Relaxed structures: TiCu2Al

In TiCu2Al, every Cu atom was replaced by Ni or Au. Each began in the structure of TiCu2Al, and the atoms and the lattice relaxed within its symmetry.

TiAu2Al (Fm-3m), relaxed in optB88-vdW (SIESTA):
{"group": "Fm-3m", "cell": {"a": 6.457}, "sites": [["Al", "4a", 0, 0, 0], ["Au", "8c", 0.25, 0.25, 0.25], ["Ti", "4b", 0, 0, 0.5]]}

TiAu2Al (Fm-3m), held on the lattice of TiCu2Al, relaxed in PBEsol (VASP):
{"group": "Fm-3m", "cell": {"a": 5.96}, "sites": [["Al", "4a", 0, 0, 0], ["Au", "8c", 0.25, 0.25, 0.25], ["Ti", "4b", 0, 0, 0.5]]}

TiAu2Al (Fm-3m), held on the lattice of TiCu2Al, relaxed in LDA (Quantum ESPRESSO):
{"group": "Fm-3m", "cell": {"a": 5.891}, "sites": [["Al", "4a", 0, 0, 0], ["Au", "8c", 0.25, 0.25, 0.25], ["Ti", "4b", 0, 0, 0.5]]}

TiAu2Al (Fm-3m), held on the lattice of TiCu2Al, relaxed in optB88-vdW (SIESTA):
{"group": "Fm-3m", "cell": {"a": 6.015}, "sites": [["Al", "4a", 0, 0, 0], ["Au", "8c", 0.25, 0.25, 0.25], ["Ti", "4b", 0, 0, 0.5]]}
